Relaxed structures: ScTe

In ScTe, one Sc atom in 18 was replaced by Mn, Ag or Sb. All runs used one cell of 36 atoms, in which the atoms and the lattice relaxed.

ScTe (P63/mmc), relaxed in PBEsol:
{"group": "P6_3/mmc", "cell": {"a": 4.029, "c": 6.98}, "sites": [["Sc", "2a", 0, 0, 0], ["Te", "2d", "1/3", "2/3", 0.75]]}

Mn substituting for Sc in ScTe (P63/mmc), 1 in 18, spin-polarized, relaxed in PBEsol:
{"group": "R-3m", "cell": {"a": 12.181, "c": 20.552}, "sites": [["Mn", "3a", 0, 0, 0], ["Sc", "3b", 0, 0, 0.5], ["Sc", "6c", 0, 0, 0.1606], ["Sc", "6c", 0, 0, 0.3354], ["Sc", "18f", 0, 0.3419, 0], ["Sc", "18g", 0, 0.3403, 0.5], ["Te", "18h", 0.1089, 0.2178, 0.2479], ["Te", "18h", 0.1094, 0.5547, 0.2486], ["Te", "18h", 0.1109, 0.2219, 0.9219]]}

Mn substituting for Sc in ScTe (P63/mmc), 1 in 18, spin-polarized, relaxed in HSE06:
{"group": "R-3m", "cell": {"a": 12.503, "c": 20.277}, "sites": [["Mn", "3a", 0, 0, 0], ["Sc", "3b", 0, 0, 0.5], ["Sc", "6c", 0, 0, 0.1624], ["Sc", "6c", 0, 0, 0.3333], ["Sc", "18f", 0, 0.3397, 0], ["Sc", "18g", 0, 0.3368, 0.5], ["Te", "18h", 0.1095, 0.5547, 0.5865], ["Te", "18h", 0.1099, 0.2198, 0.2482], ["Te", "18h", 0.1111, 0.2221, 0.5829]]}

Mn substituting for Sc in ScTe (P63/mmc), 1 in 18, spin-polarized, relaxed in HISS:
{"group": "R-3m", "cell": {"a": 12.924, "c": 20.201}, "sites": [["Mn", "3a", 0, 0, 0], ["Sc", "3b", 0, 0, 0.5], ["Sc", "6c", 0, 0, 0.1642], ["Sc", "6c", 0, 0, "1/3"], ["Sc", "18f", 0, 0.3355, 0], ["Sc", "18g", 0, 0.3349, 0.5], ["Te", "18h", 0.1104, 0.2208, 0.2493], ["Te", "18h", 0.1106, 0.2213, 0.9183], ["Te", "18h", 0.1111, 0.5556, 0.2497]]}

Ag substituting for Sc in ScTe (P63/mmc), 1 in 18, relaxed in PBEsol:
{"group": "R-3m", "cell": {"a": 12.243, "c": 20.541}, "sites": [["Ag", "3a", 0, 0, 0], ["Sc", "3b", 0, 0, 0.5], ["Sc", "6c", 0, 0, 0.1594], ["Sc", "6c", 0, 0, 0.3342], ["Sc", "18f", 0, 0.3439, 0], ["Sc", "18g", 0, 0.3375, 0.5], ["Te", "18h", 0.1056, 0.5528, 0.587], ["Te", "18h", 0.1088, 0.2176, 0.2472], ["Te", "18h", 0.1108, 0.5554, 0.2495]]}

Ag substituting for Sc in ScTe (P63/mmc), 1 in 18, relaxed in HSE06:
{"group": "R-3m", "cell": {"a": 12.528, "c": 20.301}, "sites": [["Ag", "3a", 0, 0, 0], ["Sc", "3b", 0, 0, 0.5], ["Sc", "6c", 0, 0, 0.1626], ["Sc", "6c", 0, 0, 0.3325], ["Sc", "18f", 0, 0.3399, 0], ["Sc", "18g", 0, 0.3362, 0.5], ["Te", "18h", 0.1066, 0.5533, 0.5852], ["Te", "18h", 0.11, 0.2199, 0.2481], ["Te", "18h", 0.1108, 0.2215, 0.5831]]}

Sb substituting for Sc in ScTe (P63/mmc), 1 in 18, relaxed in PBEsol:
{"group": "R-3m", "cell": {"a": 12.496, "c": 20.14}, "sites": [["Sb", "3a", 0, 0, 0], ["Sc", "3b", 0, 0, 0.5], ["Sc", "6c", 0, 0, 0.1407], ["Sc", "6c", 0, 0, 0.3329], ["Sc", "18f", 0, 0.3517, 0], ["Sc", "18g", 0, 0.3304, 0.5], ["Te", "18h", 0.0846, 0.5423, 0.586], ["Te", "18h", 0.1066, 0.2131, 0.2432], ["Te", "18h", 0.1099, 0.2198, 0.5839]]}

Sb substituting for Sc in ScTe (P63/mmc), 1 in 18, relaxed in HSE06:
{"group": "R-3m", "cell": {"a": 12.78, "c": 19.986}, "sites": [["Sb", "3a", 0, 0, 0], ["Sc", "3b", 0, 0, 0.5], ["Sc", "6c", 0, 0, 0.1366], ["Sc", "6c", 0, 0, 0.3334], ["Sc", "18f", 0, 0.3491, 0], ["Sc", "18g", 0, 0.3322, 0.5], ["Te", "18h", 0.0844, 0.5422, 0.5857], ["Te", "18h", 0.107, 0.214, 0.2438], ["Te", "18h", 0.1097, 0.2194, 0.5834]]}
